Relaxed structures: Ga2CS

In Ga2CS, every Ga atom was replaced by Al, Sc or In. Each began in the structure of Ga2CS, and the atoms and the lattice relaxed within its symmetry.

Ga2CS (P3m1), relaxed in PBEsol (VASP) (doubtful):
{"group": "P3m1", "cell": {"a": 3.463, "c": 6.105}, "sites": [["C", "1a", 0, 0, 0.3812], ["Ga", "1a", 0, 0, 0.0628], ["Ga", "1b", "1/3", "2/3", 0.4391], ["S", "1b", "1/3", "2/3", 0.8668]]}

Sc2CS (P3m1), relaxed in PBEsol (VASP) (doubtful):
{"group": "P3m1", "cell": {"a": 3.765, "c": 6.338}, "sites": [["C", "1a", 0, 0, 0.3718], ["S", "1b", "1/3", "2/3", 0.8699], ["Sc", "1a", 0, 0, 0.0497], ["Sc", "1b", "1/3", "2/3", 0.4586]]}

Al2CS (P3m1), held on the lattice of Ga2CS, relaxed in PBEsol (VASP) (doubtful):
{"group": "P3m1", "cell": {"a": 3.463, "c": 6.106}, "sites": [["Al", "1a", 0, 0, 0.0649], ["Al", "1b", "1/3", "2/3", 0.4354], ["C", "1a", 0, 0, 0.3791], ["S", "1b", "1/3", "2/3", 0.8706]]}
